Relaxed structures: PtPdSe2S2

The amount of Br in PtPdSe2S2 was varied, by putting it in place of one Se atom (next to 2 Pt and 1 Se) in cells of 24 and 12 atoms. In each cell the atoms and the lattice relaxed.

Br substituting for Se (next to 2 Pt and 1 Se) in PtPdSe2S2 (P-1), 12.5% Br, spin-polarized, relaxed in rev-vdW-DF2 (VASP):
24
Lattice="-5.5596 -5.6917 -0.2586 -5.5771 5.714 0.0743 -0.1828 5.466 -7.8705" pbc="T T T"
Pt -2.932 2.816 -7.949
S -6.382 3.41 -7.495
S -6.311 9.155 -7.286
Se -2.334 6.277 -7.057
Br -7.805 6.379 -6.817
Se -5.13 0.395 -4.932
S -9.07 3.266 -4.656
Se -5.101 6.099 -4.724
S -3.493 3.25 -4.54
Pd -5.699 2.587 -4.034
Pd -8.51 5.438 -3.959
Pd -2.937 5.417 -3.806
Pd -5.701 8.289 -3.841
S -7.891 1.951 -3.473
S -2.327 1.922 -3.371
Se -6.254 -0.927 -3.275
Se -6.305 4.769 -3.132
Se -8.956 -0.518 -1.289
Se -3.344 -0.488 -0.907
S -4.873 -3.346 -0.791
S -4.944 2.344 -0.674
Pt -8.334 -2.685 -0.36
Pt -5.498 -5.548 -0.326
Pt -5.521 0.14 -0.093

Br substituting for Se (next to 2 Pt and 1 Se) in PtPdSe2S2 (P-1), 25% Br, spin-polarized, relaxed in rev-vdW-DF2 (VASP):
12
Lattice="5.5435 0.026 0.1644 -0.0313 -5.6997 -0.2442 -0.2978 -0.3647 -8.171" pbc="T T T"
S 4.633 -2.344 -7.591
Br 3.188 -5.1 -7.105
Se 0.358 -5.415 -5.111
S 1.994 -2.539 -4.684
Pd 5.337 -3.207 -4.035
Pd 2.546 -0.384 -3.891
S 3.139 -3.862 -3.502
Se 4.774 -1.038 -3.093
Se 2.155 -0.506 -1.093
S 0.647 -3.322 -0.792
Pt 0.043 -5.536 -0.313
Pt 2.772 -2.611 -0.124
